Ta3WV4Ge4 (I4mm)

This crystal was built from TaVGe (P4/nmm) by replacing 25% of the Ta by W in an ordered pattern.

r2SCAN: meta-GGA DFT, gave the structure
MACE-MPA-0: machine-learned potential, relaxed for itself

Computing times, on virtual CPUs of a shared AMD EPYC server
Method | k-points | One run
r2SCAN | 6×6×6 | 93 s on 1 CPU
MACE-MPA-0 | n/a | under 1 s on 1 CPU
One run is the wall time to compute the 12-atom cell from scratch, at fixed geometry with those k-points, plus any analysis of its bands, orbitals and charges, which differs between methods.

The density of states is a broadened average over interpolated bands, and can be 20% or more from the value at the Fermi level itself.

Property | Method and value
Formation energy (eV/atom) | r2SCAN gives −0.312, MACE-MPA-0 gives −0.269
Volume per atom (Å³) | r2SCAN gives 14.97, MACE-MPA-0 gives 14.91
Density of states within 0.4 eV of E_F (states/eV per atom) | r2SCAN gives 0.59

It has no band gap in r2SCAN, and the states at the Fermi level are mainly V d and Ta d.

At 0 K, r2SCAN finds no imaginary vibration at the zone centre, though PBEsol in a DFT program finds it unstable against strain.

data_Ta3WV4Ge4
_symmetry_space_group_name_H-M 'I4mm'
_symmetry_Int_Tables_number 107
_cell_length_a 5.061
_cell_length_b 5.061
_cell_length_c 14.029
_cell_angle_alpha 90
_cell_angle_beta 90
_cell_angle_gamma 90
loop_
_atom_site_label
_atom_site_fract_x
_atom_site_fract_y
_atom_site_fract_z
V1 0.2486 0.2486 0.2501
Ge1 0 0 0.1187
Ge2 0 0 0.6215
Ge3 0 0.5 0.3797
W1 0 0 0.929
Ta1 0 0 0.4325
Ta2 0 0.5 0.0693